Relaxed structures: Zr4SnSe5Te5

One point defect at a time was put into Zr4SnSe5Te5: Se vacancy (site 1 of 5); Se vacancy (site 2 of 5); Sn-on-Te antisite (site 4 of 5). The perfect cell has 45 atoms. Its lattice was held, and the atoms relaxed.

Zr4SnSe5Te5 (P3m1), relaxed in r2SCAN+D3(BJ)-ATM:
{"group": "P3m1", "cell": {"a": 3.904, "c": 32.666}, "sites": [["Se", "1b", "1/3", "2/3", 0.3554], ["Se", "1b", "1/3", "2/3", 0.5552], ["Se", "1b", "1/3", "2/3", 0.942], ["Se", "1c", "2/3", "1/3", 0.648], ["Se", "1c", "2/3", "1/3", 0.8479], ["Sn", "1a", 0, 0, 0.9897], ["Te", "1b", "1/3", "2/3", 0.1474], ["Te", "1b", "1/3", "2/3", 0.7464], ["Te", "1c", "2/3", "1/3", 0.0453], ["Te", "1c", "2/3", "1/3", 0.2581], ["Te", "1c", "2/3", "1/3", 0.4569], ["Zr", "1a", 0, 0, 0.2027], ["Zr", "1a", 0, 0, 0.4003], ["Zr", "1a", 0, 0, 0.6016], ["Zr", "1a", 0, 0, 0.8033]]}

A neutral Se vacancy (site 1 of 5) in Zr4SnSe5Te5 (P3m1), 45-atom cell, relaxed in r2SCAN+D3(BJ):
{"group": "P31m", "cell": {"a": 6.75, "c": 32.438}, "sites": [["Se", "1a", 0, 0, 0.0585], ["Se", "1a", 0, 0, 0.4454], ["Se", "2b", "1/3", "2/3", 0.0585], ["Se", "2b", "1/3", "2/3", 0.446], ["Se", "2b", "1/3", "2/3", 0.6462], ["Se", "3c", 0, 0.6666, 0.352], ["Se", "3c", 0, "2/3", 0.152], ["Sn", "3c", 0, 0.3334, 0.0104], ["Te", "1a", 0, 0, 0.2542], ["Te", "1a", 0, 0, 0.8532], ["Te", "2b", "1/3", "2/3", 0.2542], ["Te", "2b", "1/3", "2/3", 0.8532], ["Te", "3c", 0, 0.6667, 0.9545], ["Te", "3c", 0, 0.6676, 0.7416], ["Te", "3c", 0, 0.6927, 0.5423], ["Zr", "3c", 0, 0.3333, 0.197], ["Zr", "3c", 0, 0.3337, 0.7977], ["Zr", "3c", 0, 0.3338, 0.3986], ["Zr", "3c", 0, 0.3841, 0.5962]]}

A neutral Se vacancy (site 1 of 5) in Zr4SnSe5Te5 (P3m1), 45-atom cell, relaxed in rVV10:
{"group": "P31m", "cell": {"a": 6.811, "c": 32.59}, "sites": [["Se", "1a", 0, 0, 0.0615], ["Se", "1a", 0, 0, 0.4461], ["Se", "2b", "1/3", "2/3", 0.0615], ["Se", "2b", "1/3", "2/3", 0.4468], ["Se", "2b", "1/3", "2/3", 0.6465], ["Se", "3c", 0, 0.6666, 0.3512], ["Se", "3c", 0, 0.6667, 0.1519], ["Sn", "3c", 0, 0.3334, 0.0123], ["Te", "1a", 0, 0, 0.2557], ["Te", "1a", 0, 0, 0.8528], ["Te", "2b", "1/3", "2/3", 0.2557], ["Te", "2b", "1/3", "2/3", 0.8528], ["Te", "3c", 0, 0.6667, 0.9525], ["Te", "3c", 0, 0.668, 0.7397], ["Te", "3c", 0, 0.6919, 0.5411], ["Zr", "3c", 0, 0.3333, 0.1976], ["Zr", "3c", 0, 0.3338, 0.7966], ["Zr", "3c", 0, 0.334, 0.3985], ["Zr", "3c", 0, 0.384, 0.5959]]}

A neutral Se vacancy (site 1 of 5) in Zr4SnSe5Te5 (P3m1), 45-atom cell, relaxed in r2SCAN+D3(BJ)-ATM:
{"group": "P31m", "cell": {"a": 6.761, "c": 32.666}, "sites": [["Se", "1a", 0, 0, 0.058], ["Se", "1a", 0, 0, 0.4452], ["Se", "2b", "1/3", "2/3", 0.058], ["Se", "2b", "1/3", "2/3", 0.4457], ["Se", "2b", "1/3", "2/3", 0.6457], ["Se", "3c", 0, 0.6666, 0.3525], ["Se", "3c", 0, 0.6667, 0.1524], ["Sn", "3c", 0, 0.3334, 0.0103], ["Te", "1a", 0, 0, 0.2539], ["Te", "1a", 0, 0, 0.8529], ["Te", "2b", "1/3", "2/3", 0.2539], ["Te", "2b", "1/3", "2/3", 0.8529], ["Te", "3c", 0, 0.6667, 0.9547], ["Te", "3c", 0, 0.6675, 0.7421], ["Te", "3c", 0, 0.6932, 0.5426], ["Zr", "3c", 0, 0.3333, 0.197], ["Zr", "3c", 0, 0.3336, 0.7978], ["Zr", "3c", 0, 0.3338, 0.3987], ["Zr", "3c", 0, 0.3848, 0.5961]]}

A neutral Se vacancy (site 2 of 5) in Zr4SnSe5Te5 (P3m1), 45-atom cell, relaxed in r2SCAN+D3(BJ):
{"group": "P31m", "cell": {"a": 6.75, "c": 32.438}, "sites": [["Se", "1a", 0, 0, 0.0586], ["Se", "1a", 0, 0, 0.6449], ["Se", "2b", "1/3", "2/3", 0.0586], ["Se", "2b", "1/3", "2/3", 0.4465], ["Se", "2b", "1/3", "2/3", 0.6449], ["Se", "3c", 0, 0.6668, 0.1519], ["Se", "3c", 0, 0.7062, 0.3529], ["Sn", "3c", 0, 0.3333, 0.0104], ["Te", "1a", 0, 0, 0.2537], ["Te", "1a", 0, 0, 0.8531], ["Te", "2b", "1/3", "2/3", 0.2542], ["Te", "2b", "1/3", "2/3", 0.8531], ["Te", "3c", 0, "2/3", 0.9545], ["Te", "3c", 0, 0.6667, 0.7416], ["Te", "3c", 0, 0.6676, 0.5427], ["Zr", "3c", 0, 0.3333, 0.7974], ["Zr", "3c", 0, 0.3336, 0.5998], ["Zr", "3c", 0, 0.3337, 0.1968], ["Zr", "3c", 0, 0.3917, 0.3951]]}

A neutral Se vacancy (site 2 of 5) in Zr4SnSe5Te5 (P3m1), 45-atom cell, relaxed in rVV10:
{"group": "P31m", "cell": {"a": 6.811, "c": 32.59}, "sites": [["Se", "1a", 0, 0, 0.0615], ["Se", "1a", 0, 0, 0.645], ["Se", "2b", "1/3", "2/3", 0.0615], ["Se", "2b", "1/3", "2/3", 0.4477], ["Se", "2b", "1/3", "2/3", 0.645], ["Se", "3c", 0, 0.6668, 0.1517], ["Se", "3c", 0, 0.7053, 0.3522], ["Sn", "3c", 0, 0.3333, 0.0122], ["Te", "1a", 0, 0, 0.2551], ["Te", "1a", 0, 0, 0.8529], ["Te", "2b", "1/3", "2/3", 0.2557], ["Te", "2b", "1/3", "2/3", 0.8529], ["Te", "3c", 0, 0.6667, 0.7398], ["Te", "3c", 0, 0.6667, 0.9525], ["Te", "3c", 0, 0.668, 0.5412], ["Zr", "3c", 0, 0.3333, 0.7964], ["Zr", "3c", 0, 0.3337, 0.5992], ["Zr", "3c", 0, 0.3339, 0.1973], ["Zr", "3c", 0, 0.3919, 0.3954]]}

A neutral Se vacancy (site 2 of 5) in Zr4SnSe5Te5 (P3m1), 45-atom cell, relaxed in r2SCAN+D3(BJ)-ATM:
{"group": "P31m", "cell": {"a": 6.761, "c": 32.666}, "sites": [["Se", "1a", 0, 0, 0.0581], ["Se", "1a", 0, 0, 0.6446], ["Se", "2b", "1/3", "2/3", 0.0581], ["Se", "2b", "1/3", "2/3", 0.4461], ["Se", "2b", "1/3", "2/3", 0.6446], ["Se", "3c", 0, 0.6667, 0.1523], ["Se", "3c", 0, 0.7064, 0.3532], ["Sn", "3c", 0, 0.3333, 0.0104], ["Te", "1a", 0, 0, 0.2534], ["Te", "1a", 0, 0, 0.8527], ["Te", "2b", "1/3", "2/3", 0.2538], ["Te", "2b", "1/3", "2/3", 0.8527], ["Te", "3c", 0, 0.6667, 0.9548], ["Te", "3c", 0, 0.6667, 0.7419], ["Te", "3c", 0, 0.6674, 0.5432], ["Zr", "3c", 0, 0.3333, 0.7974], ["Zr", "3c", 0, 0.3336, 0.5999], ["Zr", "3c", 0, 0.3337, 0.1969], ["Zr", "3c", 0, 0.3921, 0.395]]}

A neutral Sn-on-Te antisite (site 4 of 5) in Zr4SnSe5Te5 (P3m1), 45-atom cell, relaxed in r2SCAN+D3(BJ):
{"group": "P31m", "cell": {"a": 6.75, "c": 32.438}, "sites": [["Se", "1a", 0, 0, 0.1518], ["Se", "1a", 0, 0, 0.3513], ["Se", "2b", "1/3", "2/3", 0.1518], ["Se", "2b", "1/3", "2/3", 0.3515], ["Se", "3c", 0, 0.3306, 0.4453], ["Se", "3c", 0, 0.3333, 0.0586], ["Se", "3c", 0, 0.3377, 0.6457], ["Sn", "1a", 0, 0, 0.5337], ["Sn", "3c", 0, 0.6667, 0.0105], ["Te", "1a", 0, 0, 0.7419], ["Te", "1a", 0, 0, 0.9546], ["Te", "2b", "1/3", "2/3", 0.5419], ["Te", "2b", "1/3", "2/3", 0.7419], ["Te", "2b", "1/3", "2/3", 0.9546], ["Te", "3c", 0, 0.3334, 0.254], ["Te", "3c", 0, 0.3334, 0.8534], ["Zr", "3c", 0, 0.6663, 0.3981], ["Zr", "3c", 0, 0.6667, 0.1968], ["Zr", "3c", 0, 0.6667, 0.7977], ["Zr", "3c", 0, 0.668, 0.601]]}

A neutral Sn-on-Te antisite (site 4 of 5) in Zr4SnSe5Te5 (P3m1), 45-atom cell, relaxed in rVV10:
{"group": "P31m", "cell": {"a": 6.811, "c": 32.59}, "sites": [["Se", "1a", 0, 0, 0.1523], ["Se", "1a", 0, 0, 0.3513], ["Se", "2b", "1/3", "2/3", 0.1523], ["Se", "2b", "1/3", "2/3", 0.3516], ["Se", "3c", 0, 0.3284, 0.4471], ["Se", "3c", 0, 0.3333, 0.0617], ["Se", "3c", 0, 0.3347, 0.6448], ["Sn", "1a", 0, 0, 0.5319], ["Sn", "3c", 0, 0.6667, 0.0124], ["Te", "1a", 0, 0, 0.7394], ["Te", "1a", 0, 0, 0.9526], ["Te", "2b", "1/3", "2/3", 0.5396], ["Te", "2b", "1/3", "2/3", 0.7395], ["Te", "2b", "1/3", "2/3", 0.9526], ["Te", "3c", 0, 0.3334, 0.8526], ["Te", "3c", 0, 0.3334, 0.2562], ["Zr", "3c", 0, 0.6634, 0.5994], ["Zr", "3c", 0, 0.6663, 0.3988], ["Zr", "3c", 0, 0.6667, 0.1981], ["Zr", "3c", 0, 0.6667, 0.7961]]}

A neutral Sn-on-Te antisite (site 4 of 5) in Zr4SnSe5Te5 (P3m1), 45-atom cell, relaxed in r2SCAN+D3(BJ)-ATM:
{"group": "P31m", "cell": {"a": 6.761, "c": 32.666}, "sites": [["Se", "1a", 0, 0, 0.1521], ["Se", "1a", 0, 0, 0.3516], ["Se", "2b", "1/3", "2/3", 0.1521], ["Se", "2b", "1/3", "2/3", 0.3517], ["Se", "3c", 0, 0.331, 0.4447], ["Se", "3c", 0, 0.3333, 0.0582], ["Se", "3c", 0, 0.3375, 0.6455], ["Sn", "1a", 0, 0, 0.534], ["Sn", "3c", 0, 0.6667, 0.0105], ["Te", "1a", 0, 0, 0.7423], ["Te", "1a", 0, 0, 0.9549], ["Te", "2b", "1/3", "2/3", 0.5424], ["Te", "2b", "1/3", "2/3", 0.7424], ["Te", "2b", "1/3", "2/3", 0.9549], ["Te", "3c", 0, 0.3334, 0.2536], ["Te", "3c", 0, 0.3334, 0.8531], ["Zr", "3c", 0, 0.6663, 0.398], ["Zr", "3c", 0, 0.6667, 0.1968], ["Zr", "3c", 0, 0.6667, 0.7978], ["Zr", "3c", 0, 0.668, 0.6012]]}
